Relaxed structures: LaYAgCu

In LaYAgCu, one Cu atom in 8 was replaced by Fe, Zn or Cd. All runs used one cell of 32 atoms, in which the atoms and the lattice relaxed.

LaYAgCu (P4mm), relaxed in PBEsol:
{"group": "P4mm", "cell": {"a": 3.542, "c": 7.333}, "sites": [["Ag", "1b", 0.5, 0.5, 0.2904], ["Cu", "1b", 0.5, 0.5, 0.7369], ["La", "1a", 0, 0, 0.0001], ["Y", "1a", 0, 0, 0.528]]}

Fe substituting for Cu in LaYAgCu (P4mm), 1 in 8, relaxed in r2SCAN:
{"group": "I4mm", "cell": {"a": 10.138, "c": 14.818}, "sites": [["Ag", "2a", 0, 0, 0.36], ["Ag", "2a", 0, 0, 0.8483], ["Ag", "4b", 0, 0.5, 0.3542], ["Ag", "8c", 0.2488, 0.2488, 0.3545], ["Cu", "2a", 0, 0, 0.6305], ["Cu", "4b", 0, 0.5, 0.1343], ["Cu", "8c", 0.2467, 0.2467, 0.6328], ["Fe", "2a", 0, 0, 0.115], ["La", "8d", 0, 0.2379, 0.0041], ["La", "8d", 0, 0.2554, 0.5006], ["Y", "8d", 0, 0.2434, 0.233], ["Y", "8d", 0, 0.2519, 0.7369]]}

Fe substituting for Cu in LaYAgCu (P4mm), 1 in 8, relaxed in PBEsol:
{"group": "I4mm", "cell": {"a": 9.987, "c": 14.652}, "sites": [["Ag", "2a", 0, 0, 0.3637], ["Ag", "2a", 0, 0, 0.8508], ["Ag", "4b", 0, 0.5, 0.3536], ["Ag", "8c", 0.2478, 0.2478, 0.355], ["Cu", "2a", 0, 0, 0.6293], ["Cu", "4b", 0, 0.5, 0.1355], ["Cu", "8c", 0.2448, 0.2448, 0.6321], ["Fe", "2a", 0, 0, 0.1095], ["La", "8d", 0, 0.2384, 0.0038], ["La", "8d", 0, 0.2574, 0.5008], ["Y", "8d", 0, 0.2425, 0.2325], ["Y", "8d", 0, 0.2513, 0.7376]]}

Zn substituting for Cu in LaYAgCu (P4mm), 1 in 8, relaxed in r2SCAN:
{"group": "I4mm", "cell": {"a": 10.202, "c": 14.82}, "sites": [["Ag", "2a", 0, 0, 0.3551], ["Ag", "2a", 0, 0, 0.8595], ["Ag", "4b", 0, 0.5, 0.3516], ["Ag", "8c", 0.2494, 0.2494, 0.8542], ["Cu", "2a", 0, 0, 0.6281], ["Cu", "4b", 0, 0.5, 0.1346], ["Cu", "8c", 0.2473, 0.2473, 0.1325], ["La", "8d", 0, 0.2509, 0.5004], ["La", "8d", 0, 0.2571, 0.999], ["Y", "8d", 0, 0.2482, 0.7356], ["Y", "8d", 0, 0.2515, 0.2376], ["Zn", "2a", 0, 0, 0.126]]}

Zn substituting for Cu in LaYAgCu (P4mm), 1 in 8, relaxed in PBEsol:
{"group": "I4mm", "cell": {"a": 10.041, "c": 14.659}, "sites": [["Ag", "2a", 0, 0, 0.3606], ["Ag", "2a", 0, 0, 0.8649], ["Ag", "4b", 0, 0.5, 0.3486], ["Ag", "8c", 0.2493, 0.2493, 0.8547], ["Cu", "2a", 0, 0, 0.623], ["Cu", "4b", 0, 0.5, 0.1379], ["Cu", "8c", 0.2474, 0.2474, 0.1321], ["La", "8d", 0, 0.2558, 0.5002], ["La", "8d", 0, 0.2615, 0.9987], ["Y", "8d", 0, 0.2464, 0.7356], ["Y", "8d", 0, 0.2496, 0.2377], ["Zn", "2a", 0, 0, 0.1204]]}

Cd substituting for Cu in LaYAgCu (P4mm), 1 in 8, relaxed in r2SCAN:
{"group": "I4mm", "cell": {"a": 10.231, "c": 14.859}, "sites": [["Ag", "2a", 0, 0, 0.3577], ["Ag", "2a", 0, 0, 0.866], ["Ag", "4b", 0, 0.5, 0.3484], ["Ag", "8c", 0.2491, 0.2491, 0.8539], ["Cd", "2a", 0, 0, 0.1202], ["Cu", "2a", 0, 0, 0.624], ["Cu", "4b", 0, 0.5, 0.1377], ["Cu", "8c", 0.246, 0.246, 0.1331], ["La", "8d", 0, 0.2529, 0.5013], ["La", "8d", 0, 0.2663, 0.9964], ["Y", "8d", 0, 0.2456, 0.7353], ["Y", "8d", 0, 0.2543, 0.2396]]}

Cd substituting for Cu in LaYAgCu (P4mm), 1 in 8, relaxed in PBEsol:
{"group": "I4mm", "cell": {"a": 10.065, "c": 14.679}, "sites": [["Ag", "2a", 0, 0, 0.3634], ["Ag", "2a", 0, 0, 0.8718], ["Ag", "4b", 0, 0.5, 0.3459], ["Ag", "8c", 0.2489, 0.2489, 0.8546], ["Cd", "2a", 0, 0, 0.1142], ["Cu", "2a", 0, 0, 0.6187], ["Cu", "4b", 0, 0.5, 0.1404], ["Cu", "8c", 0.2461, 0.2461, 0.1326], ["La", "8d", 0, 0.2577, 0.501], ["La", "8d", 0, 0.2703, 0.9963], ["Y", "8d", 0, 0.244, 0.7353], ["Y", "8d", 0, 0.2518, 0.2396]]}
